Relaxed structures: HgSe

Films of HgSe with (110) faces were cut to different thicknesses. Each has the bulk's composition, and bare surfaces. The in-plane lattice was held at the bulk's, and all atoms relaxed.

The (110) surface of HgSe (F-43m), 4.4 Å film, relaxed in PBE (Quantum ESPRESSO):
4
Lattice="6.2662 0 0 0 4.4309 0 0 0 15.2154" pbc="T T F"
Se 1.784 0 6.294
Hg 2.916 2.215 7.236
Hg 6.049 0 7.979
Se 4.917 2.215 8.921

The (110) surface of HgSe (F-43m), 6.6 Å film, relaxed in PBE (Quantum ESPRESSO):
6
Lattice="6.2662 0 0 0 4.4309 0 0 0 17.4308" pbc="T T F"
Se 1.589 0 6.342
Hg 2.873 2.215 6.96
Hg 0.285 0 8.715
Se 4.891 2.215 8.715
Hg 2.873 2.215 10.471
Se 1.589 0 11.089

The (110) surface of HgSe (F-43m), 8.9 Å film, relaxed in PBE (Quantum ESPRESSO):
8
Lattice="6.2662 0 0 0 4.4309 0 0 0 19.6463" pbc="T T F"
Se 1.721 0 6.271
Hg 2.888 2.215 7.158
Hg 6.205 0 8.202
Se 4.852 2.215 8.902
Se 1.719 0 10.744
Hg 3.072 2.215 11.444
Hg 6.021 0 12.488
Se 4.854 2.215 13.375
